Relaxed structures: Sr6SnPbNF

In Sr6SnPbNF, every Pb atom was replaced by Si or Ge. Each began in the structure of Sr6SnPbNF, and the atoms and the lattice relaxed within its symmetry.

Sr6SnPbNF (F-43m), relaxed in HSE06 (our DFT code):
{"group": "F-43m", "cell": {"a": 10.477}, "sites": [["F", "4b", 0, 0, 0.5], ["N", "4a", 0, 0, 0], ["Pb", "4c", 0.25, 0.25, 0.25], ["Sn", "4d", 0.25, 0.25, 0.75], ["Sr", "24f", 0, 0, 0.2411]]}

Sr6SnPbNF (F-43m), relaxed in LDA (GPAW):
{"group": "F-43m", "cell": {"a": 10.209}, "sites": [["F", "4b", 0, 0, 0.5], ["N", "4a", 0, 0, 0], ["Pb", "4c", 0.25, 0.25, 0.25], ["Sn", "4d", 0.25, 0.25, 0.75], ["Sr", "24f", 0, 0, 0.2428]]}

Sr6SnPbNF (F-43m), relaxed in SG4 (VASP):
{"group": "F-43m", "cell": {"a": 10.393}, "sites": [["F", "4b", 0, 0, 0.5], ["N", "4a", 0, 0, 0], ["Pb", "4c", 0.25, 0.25, 0.25], ["Sn", "4d", 0.25, 0.25, 0.75], ["Sr", "24f", 0, 0, 0.2418]]}

Sr6SnPbNF (F-43m), relaxed in r2SCAN0 (our DFT code):
{"group": "F-43m", "cell": {"a": 10.43}, "sites": [["F", "4b", 0, 0, 0.5], ["N", "4a", 0, 0, 0], ["Pb", "4c", 0.25, 0.25, 0.25], ["Sn", "4d", 0.25, 0.25, 0.75], ["Sr", "24f", 0, 0, 0.2415]]}

Sr6SnPbNF (F-43m), relaxed in PBEsol+D3(BJ) (SIESTA):
{"group": "F-43m", "cell": {"a": 10.2}, "sites": [["F", "4b", 0, 0, 0.5], ["N", "4a", 0, 0, 0], ["Pb", "4c", 0.25, 0.25, 0.25], ["Sn", "4d", 0.25, 0.25, 0.75], ["Sr", "24f", 0, 0, 0.2431]]}

Sr6SnSiNF (F-43m), unstable to distortion according to a learned potential, relaxed in HSE06 (our DFT code):
{"group": "F-43m", "cell": {"a": 10.332}, "sites": [["F", "4b", 0, 0, 0.5], ["N", "4a", 0, 0, 0], ["Si", "4c", 0.25, 0.25, 0.25], ["Sn", "4d", 0.25, 0.25, 0.75], ["Sr", "24f", 0, 0, 0.2419]]}

Sr6SnSiNF (F-43m), unstable to distortion according to a learned potential, relaxed in LDA (GPAW):
{"group": "F-43m", "cell": {"a": 10.087}, "sites": [["F", "4b", 0, 0, 0.5], ["N", "4a", 0, 0, 0], ["Si", "4c", 0.25, 0.25, 0.25], ["Sn", "4d", 0.25, 0.25, 0.75], ["Sr", "24f", 0, 0, 0.2435]]}

Sr6SnSiNF (F-43m), unstable to distortion according to a learned potential, relaxed in SG4 (VASP):
{"group": "F-43m", "cell": {"a": 10.248}, "sites": [["F", "4b", 0, 0, 0.5], ["N", "4a", 0, 0, 0], ["Si", "4c", 0.25, 0.25, 0.25], ["Sn", "4d", 0.25, 0.25, 0.75], ["Sr", "24f", 0, 0, 0.2426]]}

Sr6SnSiNF (F-43m), unstable to distortion according to a learned potential, relaxed in r2SCAN0 (our DFT code):
{"group": "F-43m", "cell": {"a": 10.296}, "sites": [["F", "4b", 0, 0, 0.5], ["N", "4a", 0, 0, 0], ["Si", "4c", 0.25, 0.25, 0.25], ["Sn", "4d", 0.25, 0.25, 0.75], ["Sr", "24f", 0, 0, 0.2424]]}

Sr6SnGeNF (F-43m), unstable to distortion according to a learned potential, relaxed in PBEsol (our DFT code):
{"group": "F-43m", "cell": {"a": 10.232}, "sites": [["F", "4b", 0, 0, 0.5], ["Ge", "4c", 0.25, 0.25, 0.25], ["N", "4a", 0, 0, 0], ["Sn", "4d", 0.25, 0.25, 0.75], ["Sr", "24f", 0, 0, 0.2426]]}

Sr6SnGeNF (F-43m), unstable to distortion according to a learned potential, relaxed in r2SCAN (our DFT code):
{"group": "F-43m", "cell": {"a": 10.335}, "sites": [["F", "4b", 0, 0, 0.5], ["Ge", "4c", 0.25, 0.25, 0.25], ["N", "4a", 0, 0, 0], ["Sn", "4d", 0.25, 0.25, 0.75], ["Sr", "24f", 0, 0, 0.2424]]}

Sr6SnGeNF (F-43m), unstable to distortion according to a learned potential, relaxed in LDA (GPAW):
{"group": "F-43m", "cell": {"a": 10.099}, "sites": [["F", "4b", 0, 0, 0.5], ["Ge", "4c", 0.25, 0.25, 0.25], ["N", "4a", 0, 0, 0], ["Sn", "4d", 0.25, 0.25, 0.75], ["Sr", "24f", 0, 0, 0.2435]]}

Sr6SnGeNF (F-43m), unstable to distortion according to a learned potential, relaxed in SG4 (VASP):
{"group": "F-43m", "cell": {"a": 10.269}, "sites": [["F", "4b", 0, 0, 0.5], ["Ge", "4c", 0.25, 0.25, 0.25], ["N", "4a", 0, 0, 0], ["Sn", "4d", 0.25, 0.25, 0.75], ["Sr", "24f", 0, 0, 0.2425]]}

Sr6SnGeNF (F-43m), unstable to distortion according to a learned potential, relaxed in r2SCAN0 (our DFT code):
{"group": "F-43m", "cell": {"a": 10.307}, "sites": [["F", "4b", 0, 0, 0.5], ["Ge", "4c", 0.25, 0.25, 0.25], ["N", "4a", 0, 0, 0], ["Sn", "4d", 0.25, 0.25, 0.75], ["Sr", "24f", 0, 0, 0.2423]]}

Sr6SnGeNF (F-43m), unstable to distortion according to a learned potential, relaxed in PBEsol+D3(BJ) (SIESTA):
{"group": "F-43m", "cell": {"a": 10.092}, "sites": [["F", "4b", 0, 0, 0.5], ["Ge", "4c", 0.25, 0.25, 0.25], ["N", "4a", 0, 0, 0], ["Sn", "4d", 0.25, 0.25, 0.75], ["Sr", "24f", 0, 0, 0.2437]]}

Sr6SnGeNF (F-43m), held on the lattice of Sr6SnPbNF, relaxed in HSE06 (our DFT code):
{"group": "F-43m", "cell": {"a": 10.477}, "sites": [["F", "4b", 0, 0, 0.5], ["Ge", "4c", 0.25, 0.25, 0.25], ["N", "4a", 0, 0, 0], ["Sn", "4d", 0.25, 0.25, 0.75], ["Sr", "24f", 0, 0, 0.2411]]}

Sr6SnGeNF (F-43m), held on the lattice of Sr6SnPbNF, relaxed in PBEsol (our DFT code):
{"group": "F-43m", "cell": {"a": 10.354}, "sites": [["F", "4b", 0, 0, 0.5], ["Ge", "4c", 0.25, 0.25, 0.25], ["N", "4a", 0, 0, 0], ["Sn", "4d", 0.25, 0.25, 0.75], ["Sr", "24f", 0, 0, 0.2419]]}

Sr6SnGeNF (F-43m), held on the lattice of Sr6SnPbNF, relaxed in r2SCAN (our DFT code):
{"group": "F-43m", "cell": {"a": 10.461}, "sites": [["F", "4b", 0, 0, 0.5], ["Ge", "4c", 0.25, 0.25, 0.25], ["N", "4a", 0, 0, 0], ["Sn", "4d", 0.25, 0.25, 0.75], ["Sr", "24f", 0, 0, 0.2417]]}

Sr6SnGeNF (F-43m), held on the lattice of Sr6SnPbNF, relaxed in LDA (GPAW):
{"group": "F-43m", "cell": {"a": 10.209}, "sites": [["F", "4b", 0, 0, 0.5], ["Ge", "4c", 0.25, 0.25, 0.25], ["N", "4a", 0, 0, 0], ["Sn", "4d", 0.25, 0.25, 0.75], ["Sr", "24f", 0, 0, 0.2428]]}

Sr6SnGeNF (F-43m), held on the lattice of Sr6SnPbNF, relaxed in SG4 (VASP):
{"group": "F-43m", "cell": {"a": 10.393}, "sites": [["F", "4b", 0, 0, 0.5], ["Ge", "4c", 0.25, 0.25, 0.25], ["N", "4a", 0, 0, 0], ["Sn", "4d", 0.25, 0.25, 0.75], ["Sr", "24f", 0, 0, 0.2418]]}

Sr6SnGeNF (F-43m), held on the lattice of Sr6SnPbNF, relaxed in r2SCAN0 (our DFT code):
{"group": "F-43m", "cell": {"a": 10.43}, "sites": [["F", "4b", 0, 0, 0.5], ["Ge", "4c", 0.25, 0.25, 0.25], ["N", "4a", 0, 0, 0], ["Sn", "4d", 0.25, 0.25, 0.75], ["Sr", "24f", 0, 0, 0.2416]]}
